Fe2OSSe (P-6m2)

The starting structure is that of Sc2O2S (P6_3/mmc), with Sc replaced by Fe and half of the O replaced by Se in one ordered arrangement.

The geometry is from rev-vdW-DF2 (VASP, 520 eV cutoff) under symmetry constraints. Single-point runs followed with r2SCAN+rVV10 (VASP).

Computing times, on virtual CPUs of a shared server
Method | k-points | One run
rev-vdW-DF2 (VASP) | 12×12×2 | 3 min on 12 CPUs
r2SCAN+rVV10 (VASP) | 12×12×2 | 13 min on 6 CPUs
One run is the wall time to compute the 10-atom cell from scratch, at fixed geometry with those k-points, plus any analysis of its bands, orbitals and charges, which differs between methods.

A machine-learned potential finds that this structure, once disturbed, distorts and gains at least 21 meV per atom. The density of states is a broadened average over interpolated bands, and can be 20% or more from the value at the Fermi level itself. The formation energy's elemental references include the S8 molecule. The spins were started parallel, and another order may lie lower.

Method | Formation energy (eV/atom) | Spin moment per atom (μB) | Volume per atom (Å³) | Density of states at E_F (states/eV per atom)
rev-vdW-DF2 | −0.541 | 0.88 | 14.00 | 1.36
r2SCAN+rVV10 | n/a | 1.31 | n/a | 0.86

It has no band gap in rev-vdW-DF2, and the states at the Fermi level are mainly Fe d. LDA+U in the program GPAW has no result, as it didn't converge within the allowed steps.

data_Fe2OSSe
_symmetry_space_group_name_H-M 'P-6m2'
_symmetry_Int_Tables_number 187
_cell_length_a 3.205
_cell_length_b 3.205
_cell_length_c 15.736
_cell_angle_alpha 90
_cell_angle_beta 90
_cell_angle_gamma 120
loop_
_atom_site_label
_atom_site_fract_x
_atom_site_fract_y
_atom_site_fract_z
O1 0.6667 0.3333 0.3557
S1 0 0 0
S2 0 0 0.5
Fe1 0.3333 0.6667 0.3983
Fe2 0.6667 0.3333 0.0859
Se1 0.3333 0.6667 0.181